Relaxed structures: XeC2O4F2

Hydrostatic pressure was applied to XeC2O4F2. The atoms and the lattice relaxed at each pressure.

XeC2O4F2 (C2/m), relaxed in r2SCAN+D3(BJ) (GPAW):
{"group": "C2/m", "cell": {"a": 6.108, "b": 9.712, "c": 4.913, "beta": 90.72}, "sites": [["C", "4h", 0, 0.3143, 0.5], ["F", "4i", 0.1911, 0, 0.3337], ["O", "8j", 0.0859, 0.3131, 0.2903], ["Xe", "2a", 0, 0, 0]]}

XeC2O4F2 (C2/m), at 1.5 GPa, relaxed in r2SCAN+D3(BJ) (GPAW):
{"group": "C2/m", "cell": {"a": 6.042, "b": 9.484, "c": 4.655, "beta": 92.14}, "sites": [["C", "4h", 0, 0.313, 0.5], ["F", "4i", 0.2011, 0, 0.6686], ["O", "8j", 0.0955, 0.3115, 0.7211], ["Xe", "2a", 0, 0, 0]]}

XeC2O4F2 (C2/m), at 3 GPa, relaxed in rVV10 (our DFT code):
{"group": "C2/m", "cell": {"a": 6.033, "b": 9.486, "c": 4.545, "beta": 94.19}, "sites": [["C", "4h", 0, 0.3116, 0.5], ["F", "4i", 0.2125, 0, 0.6675], ["O", "8j", 0.1013, 0.3094, 0.7298], ["Xe", "2a", 0, 0, 0]]}

XeC2O4F2 (C2/m), at 3 GPa, relaxed in r2SCAN+D3(BJ) (GPAW):
{"group": "C2/m", "cell": {"a": 5.978, "b": 9.296, "c": 4.545, "beta": 93.22}, "sites": [["C", "4h", 0, 0.3126, 0.5], ["F", "4i", 0.2061, 0, 0.6692], ["O", "8j", 0.099, 0.3108, 0.727], ["Xe", "2a", 0, 0, 0]]}

XeC2O4F2 (C2/m), at 6 GPa, relaxed in rVV10 (our DFT code):
{"group": "C2/m", "cell": {"a": 5.92, "b": 9.199, "c": 4.42, "beta": 95.17}, "sites": [["C", "4h", 0, 0.3112, 0.5], ["F", "4i", 0.2196, 0, 0.6679], ["O", "8j", 0.1049, 0.3085, 0.7372], ["Xe", "2a", 0, 0, 0]]}

XeC2O4F2 (C2/m), at 6 GPa, relaxed in r2SCAN+D3(BJ) (GPAW):
{"group": "C2/m", "cell": {"a": 5.913, "b": 9.044, "c": 4.381, "beta": 94.8}, "sites": [["C", "4h", 0, 0.3123, 0.5], ["F", "4i", 0.2158, 0, 0.6744], ["O", "8j", 0.1048, 0.3102, 0.7357], ["Xe", "2a", 0, 0, 0]]}
